Crystal record: Mg2HfTaN4 (P2/m)

Mg2HfTaN4 was built from Mg2TiTaN4 (P2/m) by replacing Ti by Hf.

The geometry is from r2SCAN (our DFT code, 500 eV cutoff) under symmetry constraints. Values from PBEsol (our DFT code) and the machine-learned potential SevenNet-0 follow a separate relaxation.

Computing times, on virtual CPUs of a shared AMD EPYC server
Method | k-points | One run
r2SCAN (our DFT code) | 7×12×7 | 77 s on 1 CPU
r2SCAN (VASP) | 7×12×7 | not given
PBEsol (our DFT code) | 7×12×7 | 64 s on 1 CPU
MS-PBEl (VASP) | 7×12×7 | not given
SCAN (VASP) | 7×12×7 | not given
HSE06 (our DFT code) | 6×10×6 | 1.9 min on 4 CPUs
SevenNet-0 | n/a | under 1 s on 1 CPU
One run is the wall time to compute the 8-atom cell from scratch, at fixed geometry with those k-points, plus any analysis of its bands, orbitals and charges, which differs between methods.

The density of states is a broadened average over interpolated bands, and can be 20% or more from the value at the Fermi level itself.

The crystal is monoclinic (P2/m). Its primitive cell in extended XYZ format, in Å:
8
Lattice="5.3998 0 0.0037 0 3.1079 0 -1.7907 0 5.1256" pbc="T T T"
N 0.047 0 3.793
N 3.562 0 1.336
N 0.927 1.554 1.329
N 2.682 1.554 3.8
Mg 0 0 0
Mg 2.7 1.554 0.002
Hf -0.895 1.554 2.563
Ta 1.805 0 2.565

At 0 K, PBEsol finds an imaginary vibration in a supercell of 128 atoms, which may only come from too few k-points.

Formation energy (eV/atom): r2SCAN gives −1.453, PBEsol gives −1.370, SevenNet-0 gives −1.291
Volume per atom (Å³): r2SCAN gives 10.75, PBEsol gives 10.65, SevenNet-0 gives 10.96
Bulk modulus (GPa): PBEsol gives 211, SevenNet-0 gives 203
Density of states at E_F (states/eV per atom): r2SCAN gives 0.19, PBEsol gives 0.20
Shear modulus (GPa): PBEsol gives 152, SevenNet-0 gives 92
Debye temperature from elasticity (K): PBEsol gives 612, SevenNet-0 gives 484
Highest phonon at Γ (cm⁻¹): PBEsol gives 665, SevenNet-0 gives 538

It has no band gap in r2SCAN, and the states at the Fermi level are mainly Ta d and N p. It has none in HSE06 either.